NbMo2WTe8 (Pm)

This crystal was derived from NbW3Te8 (Pm; itself made from WTe2 by substitution) by replacing 66.7% of the W by Mo in an ordered pattern.

Method
We optimised the atoms and lattice with plane-wave PBE+D3(BJ), keeping the symmetry. We then ran r2SCAN+D3(BJ)-ATM on the result.

Computing times, on virtual CPUs of a shared Intel Xeon (Granite Rapids) server
Method | k-points | One run
PBE+D3(BJ) | 5×9×2 | 5.6 min on 1 CPU
r2SCAN+D3(BJ)-ATM | 5×9×2 | 6.2 min on 1 CPU
One run is the wall time to compute the 12-atom cell from scratch, at fixed geometry with those k-points, plus any analysis of its bands, orbitals and charges, which differs between methods.

The density of states is a broadened average over interpolated bands, and can be 20% or more from the value at the Fermi level itself.

Structure
The crystal is monoclinic (Pm). Its primitive cell in POSCAR format:
NbMo2WTe8
1.0
-6.3829 0 -0.2176
0 -3.4961 0
0.5212 0 13.1707
Nb Te W Mo
1 8 1 2
Direct
0.0675 0.5 0.5146
0.1626 0.5 0.9012
0.7962 0 0.3979
0.3118 0.5 0.3505
0.6556 0 0.8495
0.1927 0 0.6676
0.8499 0.5 0.1646
0.3414 0 0.1135
0.6894 0.5 0.6159
0.9323 0 0.0156
0.5722 0.5 0.9982
0.4284 0 0.5015

Properties
Property | PBE+D3(BJ) | r2SCAN+D3(BJ)-ATM
Formation energy (eV/atom) | −0.258 | n/a
Volume per atom (Å³) | 24.46 | n/a
Density of states within 0.4 eV of E_F (states/eV per atom) | 0.33 | 0.29

It has no band gap in PBE+D3(BJ), and the states at the Fermi level are mainly Te p and Mo d.